Relaxed structures: B2NP

Hydrostatic pressure was applied to B2NP. The atoms and the lattice relaxed at each pressure.

B2NP (P-4m2), relaxed in MS2 (GPAW):
{"group": "P-4m2", "cell": {"a": 2.897, "c": 4.122}, "sites": [["B", "2g", 0, 0.5, 0.2914], ["N", "1d", 0, 0, 0.5], ["P", "1b", 0.5, 0.5, 0]]}

B2NP (P-4m2), relaxed in AM05 (SIESTA):
{"group": "P-4m2", "cell": {"a": 2.889, "c": 4.145}, "sites": [["B", "2g", 0, 0.5, 0.2952], ["N", "1d", 0, 0, 0.5], ["P", "1b", 0.5, 0.5, 0]]}

B2NP (P-4m2), at 2 GPa, relaxed in r2SCAN (VASP):
{"group": "P-4m2", "cell": {"a": 2.894, "c": 4.126}, "sites": [["B", "2g", 0, 0.5, 0.2917], ["N", "1d", 0, 0, 0.5], ["P", "1b", 0.5, 0.5, 0]]}

B2NP (P-4m2), at 2 GPa, relaxed in PBEsol (VASP):
{"group": "P-4m2", "cell": {"a": 2.878, "c": 4.124}, "sites": [["B", "2g", 0, 0.5, 0.2947], ["N", "1d", 0, 0, 0.5], ["P", "1b", 0.5, 0.5, 0]]}

B2NP (P-4m2), at 2 GPa, relaxed in LDA (GPAW):
{"group": "P-4m2", "cell": {"a": 2.856, "c": 4.099}, "sites": [["B", "2g", 0, 0.5, 0.2955], ["N", "1d", 0, 0, 0.5], ["P", "1b", 0.5, 0.5, 0]]}

B2NP (P-4m2), at 2 GPa, relaxed in MS2 (GPAW):
{"group": "P-4m2", "cell": {"a": 2.888, "c": 4.112}, "sites": [["B", "2g", 0, 0.5, 0.2918], ["N", "1d", 0, 0, 0.5], ["P", "1b", 0.5, 0.5, 0]]}

B2NP (P-4m2), at 2 GPa, relaxed in AM05 (SIESTA):
{"group": "P-4m2", "cell": {"a": 2.88, "c": 4.135}, "sites": [["B", "2g", 0, 0.5, 0.2955], ["N", "1d", 0, 0, 0.5], ["P", "1b", 0.5, 0.5, 0]]}

B2NP (P-4m2), at 4 GPa, relaxed in r2SCAN (VASP):
{"group": "P-4m2", "cell": {"a": 2.885, "c": 4.116}, "sites": [["B", "2g", 0, 0.5, 0.2921], ["N", "1d", 0, 0, 0.5], ["P", "1b", 0.5, 0.5, 0]]}

B2NP (P-4m2), at 4 GPa, relaxed in PBEsol (VASP):
{"group": "P-4m2", "cell": {"a": 2.869, "c": 4.114}, "sites": [["B", "2g", 0, 0.5, 0.295], ["N", "1d", 0, 0, 0.5], ["P", "1b", 0.5, 0.5, 0]]}

B2NP (P-4m2), at 4 GPa, relaxed in LDA (GPAW):
{"group": "P-4m2", "cell": {"a": 2.848, "c": 4.09}, "sites": [["B", "2g", 0, 0.5, 0.2958], ["N", "1d", 0, 0, 0.5], ["P", "1b", 0.5, 0.5, 0]]}

B2NP (P-4m2), at 4 GPa, relaxed in MS2 (GPAW):
{"group": "P-4m2", "cell": {"a": 2.88, "c": 4.103}, "sites": [["B", "2g", 0, 0.5, 0.2921], ["N", "1d", 0, 0, 0.5], ["P", "1b", 0.5, 0.5, 0]]}

B2NP (P-4m2), at 4 GPa, relaxed in AM05 (SIESTA):
{"group": "P-4m2", "cell": {"a": 2.871, "c": 4.125}, "sites": [["B", "2g", 0, 0.5, 0.2958], ["N", "1d", 0, 0, 0.5], ["P", "1b", 0.5, 0.5, 0]]}

B2NP (P-4m2), at 6 GPa, relaxed in r2SCAN (VASP):
{"group": "P-4m2", "cell": {"a": 2.877, "c": 4.106}, "sites": [["B", "2g", 0, 0.5, 0.2924], ["N", "1d", 0, 0, 0.5], ["P", "1b", 0.5, 0.5, 0]]}

B2NP (P-4m2), at 6 GPa, relaxed in PBEsol (VASP):
{"group": "P-4m2", "cell": {"a": 2.861, "c": 4.104}, "sites": [["B", "2g", 0, 0.5, 0.2953], ["N", "1d", 0, 0, 0.5], ["P", "1b", 0.5, 0.5, 0]]}

B2NP (P-4m2), at 6 GPa, relaxed in LDA (GPAW):
{"group": "P-4m2", "cell": {"a": 2.841, "c": 4.081}, "sites": [["B", "2g", 0, 0.5, 0.296], ["N", "1d", 0, 0, 0.5], ["P", "1b", 0.5, 0.5, 0]]}

B2NP (P-4m2), at 6 GPa, relaxed in MS2 (GPAW):
{"group": "P-4m2", "cell": {"a": 2.872, "c": 4.093}, "sites": [["B", "2g", 0, 0.5, 0.2924], ["N", "1d", 0, 0, 0.5], ["P", "1b", 0.5, 0.5, 0]]}

B2NP (P-4m2), at 6 GPa, relaxed in AM05 (SIESTA):
{"group": "P-4m2", "cell": {"a": 2.863, "c": 4.115}, "sites": [["B", "2g", 0, 0.5, 0.2961], ["N", "1d", 0, 0, 0.5], ["P", "1b", 0.5, 0.5, 0]]}
